Relaxed structures: Ti2HgCl4

Hydrostatic pressure was applied to Ti2HgCl4. The atoms and the lattice relaxed at each pressure.

Ti2HgCl4 (C2/m), relaxed in rVV10 (our DFT code):
{"group": "C2/m", "cell": {"a": 18.186, "b": 3.256, "c": 5.898, "beta": 93.0}, "sites": [["Cl", "4i", 0.1511, 0, 0.5679], ["Cl", "4i", 0.1755, 0.5, 0.0713], ["Hg", "2a", 0, 0, 0], ["Ti", "4i", 0.2479, 0.5, 0.6951]]}

Ti2HgCl4 (C2/m), relaxed in LDA (CP2K):
{"group": "C2/m", "cell": {"a": 17.541, "b": 3.126, "c": 5.712, "beta": 91.77}, "sites": [["Cl", "4i", 0.1508, 0, 0.41], ["Cl", "4i", 0.1737, 0.5, 0.912], ["Hg", "2a", 0, 0, 0], ["Ti", "4i", 0.2477, 0.5, 0.3016]]}

Ti2HgCl4 (C2/m), at 0.5 GPa, relaxed in r2SCAN+D3(BJ) (our DFT code):
{"group": "C2/m", "cell": {"a": 17.803, "b": 3.202, "c": 5.811, "beta": 92.35}, "sites": [["Cl", "4i", 0.1501, 0, 0.571], ["Cl", "4i", 0.175, 0.5, 0.0737], ["Hg", "2a", 0, 0, 0], ["Ti", "4i", 0.2479, 0.5, 0.6942]]}

Ti2HgCl4 (C2/m), at 0.5 GPa, relaxed in rVV10 (our DFT code):
{"group": "C2/m", "cell": {"a": 17.788, "b": 3.245, "c": 5.873, "beta": 92.71}, "sites": [["Cl", "4i", 0.1486, 0, 0.5681], ["Cl", "4i", 0.174, 0.5, 0.0722], ["Hg", "2a", 0, 0, 0], ["Ti", "4i", 0.2476, 0.5, 0.6952]]}

Ti2HgCl4 (C2/m), at 0.5 GPa, relaxed in LDA (CP2K):
{"group": "C2/m", "cell": {"a": 17.235, "b": 3.118, "c": 5.695, "beta": 91.45}, "sites": [["Cl", "4i", 0.1489, 0, 0.4127], ["Cl", "4i", 0.1725, 0.5, 0.9134], ["Hg", "2a", 0, 0, 0], ["Ti", "4i", 0.2475, 0.5, 0.3015]]}

Ti2HgCl4 (C2/m), at 1 GPa, relaxed in r2SCAN+D3(BJ) (our DFT code):
{"group": "C2/m", "cell": {"a": 17.504, "b": 3.192, "c": 5.791, "beta": 92.42}, "sites": [["Cl", "4i", 0.1481, 0, 0.5695], ["Cl", "4i", 0.1739, 0.5, 0.0731], ["Hg", "2a", 0, 0, 0], ["Ti", "4i", 0.2476, 0.5, 0.6944]]}

Ti2HgCl4 (C2/m), at 1 GPa, relaxed in rVV10 (our DFT code):
{"group": "C2/m", "cell": {"a": 17.505, "b": 3.234, "c": 5.853, "beta": 92.42}, "sites": [["Cl", "4i", 0.1467, 0, 0.5685], ["Cl", "4i", 0.173, 0.5, 0.0731], ["Hg", "2a", 0, 0, 0], ["Ti", "4i", 0.2473, 0.5, 0.6954]]}

Ti2HgCl4 (C2/m), at 1 GPa, relaxed in LDA (CP2K):
{"group": "C2/m", "cell": {"a": 16.992, "b": 3.11, "c": 5.679, "beta": 91.23}, "sites": [["Cl", "4i", 0.1473, 0, 0.4147], ["Cl", "4i", 0.1716, 0.5, 0.9143], ["Hg", "2a", 0, 0, 0], ["Ti", "4i", 0.2472, 0.5, 0.3014]]}

Ti2HgCl4 (C2/m), at 1.5 GPa, relaxed in r2SCAN+D3(BJ) (our DFT code):
{"group": "C2/m", "cell": {"a": 17.26, "b": 3.183, "c": 5.773, "beta": 92.43}, "sites": [["Cl", "4i", 0.1464, 0, 0.5685], ["Cl", "4i", 0.173, 0.5, 0.0727], ["Hg", "2a", 0, 0, 0], ["Ti", "4i", 0.2474, 0.5, 0.6945]]}

Ti2HgCl4 (C2/m), at 1.5 GPa, relaxed in rVV10 (our DFT code):
{"group": "C2/m", "cell": {"a": 17.273, "b": 3.225, "c": 5.834, "beta": 92.28}, "sites": [["Cl", "4i", 0.1451, 0, 0.5682], ["Cl", "4i", 0.1721, 0.5, 0.0734], ["Hg", "2a", 0, 0, 0], ["Ti", "4i", 0.2471, 0.5, 0.6955]]}

Ti2HgCl4 (C2/m), at 1.5 GPa, relaxed in LDA (CP2K):
{"group": "C2/m", "cell": {"a": 16.795, "b": 3.103, "c": 5.665, "beta": 91.05}, "sites": [["Cl", "4i", 0.1459, 0, 0.4165], ["Cl", "4i", 0.1708, 0.5, 0.9151], ["Hg", "2a", 0, 0, 0], ["Ti", "4i", 0.247, 0.5, 0.3013]]}

Ti2HgCl4 (C2/m), at 2 GPa, relaxed in r2SCAN+D3(BJ) (our DFT code):
{"group": "C2/m", "cell": {"a": 17.053, "b": 3.175, "c": 5.756, "beta": 92.43}, "sites": [["Cl", "4i", 0.145, 0, 0.5676], ["Cl", "4i", 0.1722, 0.5, 0.0725], ["Hg", "2a", 0, 0, 0], ["Ti", "4i", 0.2472, 0.5, 0.6946]]}

Ti2HgCl4 (C2/m), at 2 GPa, relaxed in rVV10 (our DFT code):
{"group": "C2/m", "cell": {"a": 17.074, "b": 3.217, "c": 5.817, "beta": 92.14}, "sites": [["Cl", "4i", 0.1436, 0, 0.568], ["Cl", "4i", 0.1714, 0.5, 0.0739], ["Hg", "2a", 0, 0, 0], ["Ti", "4i", 0.2468, 0.5, 0.6956]]}
